Relaxed structures: Ta5Nb

In Ta5Nb, a fraction x of the Nb atoms was replaced by V. Every composition used one cell of 12 atoms with 2 of these sites, and the atoms and the lattice relaxed.

Ta10NbV (C2/m), relaxed in PBEsol (GPAW):
{"group": "C2/m", "cell": {"a": 5.659, "b": 9.21, "c": 8.467, "beta": 109.44}, "sites": [["Nb", "2c", 0, 0, 0.5], ["Ta", "4e", 0.25, 0.25, 0], ["Ta", "4i", 0.1687, 0.5, 0.1688], ["Ta", "4i", 0.1725, 0, 0.1715], ["Ta", "8j", 0.0759, 0.2522, 0.3367], ["V", "2d", 0, 0.5, 0.5]]}

Ta5V (P2/m), relaxed in r2SCAN (VASP):
{"group": "P2/m", "cell": {"a": 2.838, "b": 4.608, "c": 7.978, "beta": 90.03}, "sites": [["Ta", "1b", 0, 0.5, 0], ["Ta", "2m", 0.3308, 0, 0.8256], ["Ta", "2n", 0.3084, 0.5, 0.3399], ["V", "1c", 0, 0, 0.5]]}

Ta5V (P2/m), relaxed in PBEsol (GPAW):
{"group": "P2/m", "cell": {"a": 2.818, "b": 4.57, "c": 7.924, "beta": 90.07}, "sites": [["Ta", "1b", 0, 0.5, 0], ["Ta", "2m", 0.3313, 0, 0.1738], ["Ta", "2n", 0.313, 0.5, 0.6605], ["V", "1c", 0, 0, 0.5]]}
